Relaxed structures: BaSr3O8

A uniaxial stress strained BaSr3O8 along [001]. Positive strain is tensile. Indices refer to the conventional cell of the ordered crystal (Fmmm). The atoms and the rest of the lattice relaxed, so that the only stress is the imposed one.

BaSr3O8 (Fmmm), relaxed in vdW-DF (SIESTA):
{"group": "Fmmm", "cell": {"a": 8.782, "b": 9.077, "c": 10.179}, "sites": [["Ba", "4a", 0, 0, 0], ["O", "16m", 0, 0.0861, 0.256], ["O", "16o", 0.2368, 0.1658, 0.5], ["Sr", "4b", 0, 0, 0.5], ["Sr", "8f", 0.25, 0.25, 0.25]]}

BaSr3O8 (Fmmm), -1% uniaxial strain along [001], relaxed in HSE06 (VASP):
{"group": "Fmmm", "cell": {"a": 8.577, "b": 8.98, "c": 9.903}, "sites": [["Ba", "4a", 0, 0, 0], ["O", "16m", 0, 0.0827, 0.2547], ["O", "16o", 0.2345, 0.1693, 0.5], ["Sr", "4b", 0, 0, 0.5], ["Sr", "8f", 0.25, 0.25, 0.25]]}

BaSr3O8 (Fmmm), -1% uniaxial strain along [001], relaxed in PBEsol (VASP):
{"group": "Fmmm", "cell": {"a": 8.544, "b": 8.838, "c": 9.846}, "sites": [["Ba", "4a", 0, 0, 0], ["O", "16m", 0, 0.0847, 0.2538], ["O", "16o", 0.2299, 0.1685, 0.5], ["Sr", "4b", 0, 0, 0.5], ["Sr", "8f", 0.25, 0.25, 0.25]]}

BaSr3O8 (Fmmm), -1% uniaxial strain along [001], relaxed in r2SCAN (VASP):
{"group": "Fmmm", "cell": {"a": 8.617, "b": 8.895, "c": 9.917}, "sites": [["Ba", "4a", 0, 0, 0], ["O", "16m", 0, 0.085, 0.2541], ["O", "16o", 0.2288, 0.1686, 0.5], ["Sr", "4b", 0, 0, 0.5], ["Sr", "8f", 0.25, 0.25, 0.25]]}

BaSr3O8 (Fmmm), -1% uniaxial strain along [001], relaxed in vdW-DF (SIESTA):
{"group": "Fmmm", "cell": {"a": 8.816, "b": 9.078, "c": 10.077}, "sites": [["Ba", "4a", 0, 0, 0], ["O", "16m", 0, 0.0862, 0.2562], ["O", "16o", 0.2371, 0.1657, 0.5], ["Sr", "4b", 0, 0, 0.5], ["Sr", "8f", 0.25, 0.25, 0.25]]}

BaSr3O8 (Fmmm), -2% uniaxial strain along [001], relaxed in HSE06 (VASP):
{"group": "Fmmm", "cell": {"a": 8.609, "b": 8.991, "c": 9.803}, "sites": [["Ba", "4a", 0, 0, 0], ["O", "16m", 0, 0.0826, 0.255], ["O", "16o", 0.2347, 0.1694, 0.5], ["Sr", "4b", 0, 0, 0.5], ["Sr", "8f", 0.25, 0.25, 0.25]]}

BaSr3O8 (Fmmm), -2% uniaxial strain along [001], relaxed in PBEsol (VASP):
{"group": "Fmmm", "cell": {"a": 8.578, "b": 8.84, "c": 9.747}, "sites": [["Ba", "4a", 0, 0, 0], ["O", "16m", 0, 0.0848, 0.2542], ["O", "16o", 0.2304, 0.1683, 0.5], ["Sr", "4b", 0, 0, 0.5], ["Sr", "8f", 0.25, 0.25, 0.25]]}

BaSr3O8 (Fmmm), -2% uniaxial strain along [001], relaxed in r2SCAN (VASP):
{"group": "Fmmm", "cell": {"a": 8.653, "b": 8.896, "c": 9.817}, "sites": [["Ba", "4a", 0, 0, 0], ["O", "16m", 0, 0.085, 0.2544], ["O", "16o", 0.2293, 0.1684, 0.5], ["Sr", "4b", 0, 0, 0.5], ["Sr", "8f", 0.25, 0.25, 0.25]]}

BaSr3O8 (Fmmm), -2% uniaxial strain along [001], relaxed in vdW-DF (SIESTA):
{"group": "Fmmm", "cell": {"a": 8.853, "b": 9.076, "c": 9.975}, "sites": [["Ba", "4a", 0, 0, 0], ["O", "16m", 0, 0.0864, 0.2564], ["O", "16o", 0.2374, 0.1655, 0.5], ["Sr", "4b", 0, 0, 0.5], ["Sr", "8f", 0.25, 0.25, 0.25]]}

BaSr3O8 (Fmmm), -3% uniaxial strain along [001], relaxed in HSE06 (VASP):
{"group": "Fmmm", "cell": {"a": 8.649, "b": 8.994, "c": 9.703}, "sites": [["Ba", "4a", 0, 0, 0], ["O", "16m", 0, 0.0827, 0.2553], ["O", "16o", 0.2354, 0.1691, 0.5], ["Sr", "4b", 0, 0, 0.5], ["Sr", "8f", 0.25, 0.25, 0.25]]}

BaSr3O8 (Fmmm), -3% uniaxial strain along [001], relaxed in PBEsol (VASP):
{"group": "Fmmm", "cell": {"a": 8.615, "b": 8.843, "c": 9.647}, "sites": [["Ba", "4a", 0, 0, 0], ["O", "16m", 0, 0.0848, 0.2545], ["O", "16o", 0.2309, 0.1681, 0.5], ["Sr", "4b", 0, 0, 0.5], ["Sr", "8f", 0.25, 0.25, 0.25]]}

BaSr3O8 (Fmmm), -3% uniaxial strain along [001], relaxed in r2SCAN (VASP):
{"group": "Fmmm", "cell": {"a": 8.69, "b": 8.898, "c": 9.716}, "sites": [["Ba", "4a", 0, 0, 0], ["O", "16m", 0, 0.0851, 0.2547], ["O", "16o", 0.2298, 0.1682, 0.5], ["Sr", "4b", 0, 0, 0.5], ["Sr", "8f", 0.25, 0.25, 0.25]]}

BaSr3O8 (Fmmm), -3% uniaxial strain along [001], relaxed in vdW-DF (SIESTA):
{"group": "Fmmm", "cell": {"a": 8.891, "b": 9.076, "c": 9.873}, "sites": [["Ba", "4a", 0, 0, 0], ["O", "16m", 0, 0.0865, 0.2566], ["O", "16o", 0.2378, 0.1654, 0.5], ["Sr", "4b", 0, 0, 0.5], ["Sr", "8f", 0.25, 0.25, 0.25]]}

BaSr3O8 (Fmmm), -3% uniaxial strain along [001], other dimensions held, relaxed in HSE06 (VASP):
{"group": "Fmmm", "cell": {"a": 8.541, "b": 8.976, "c": 9.703}, "sites": [["Ba", "4a", 0, 0, 0], ["O", "16m", 0, 0.0826, 0.2549], ["O", "16o", 0.2335, 0.1696, 0.5], ["Sr", "4b", 0, 0, 0.5], ["Sr", "8f", 0.25, 0.25, 0.25]]}

BaSr3O8 (Fmmm), -3% uniaxial strain along [001], other dimensions held, relaxed in PBEsol (VASP):
{"group": "Fmmm", "cell": {"a": 8.51, "b": 8.834, "c": 9.647}, "sites": [["Ba", "4a", 0, 0, 0], ["O", "16m", 0, 0.0847, 0.2542], ["O", "16o", 0.2289, 0.1688, 0.5], ["Sr", "4b", 0, 0, 0.5], ["Sr", "8f", 0.25, 0.25, 0.25]]}

BaSr3O8 (Fmmm), -3% uniaxial strain along [001], other dimensions held, relaxed in r2SCAN (VASP):
{"group": "Fmmm", "cell": {"a": 8.583, "b": 8.893, "c": 9.716}, "sites": [["Ba", "4a", 0, 0, 0], ["O", "16m", 0, 0.085, 0.2544], ["O", "16o", 0.2279, 0.1689, 0.5], ["Sr", "4b", 0, 0, 0.5], ["Sr", "8f", 0.25, 0.25, 0.25]]}

BaSr3O8 (Fmmm), -3% uniaxial strain along [001], other dimensions held, relaxed in vdW-DF (SIESTA):
{"group": "Fmmm", "cell": {"a": 8.782, "b": 9.077, "c": 9.873}, "sites": [["Ba", "4a", 0, 0, 0], ["O", "16m", 0, 0.0863, 0.2564], ["O", "16o", 0.2367, 0.1658, 0.5], ["Sr", "4b", 0, 0, 0.5], ["Sr", "8f", 0.25, 0.25, 0.25]]}
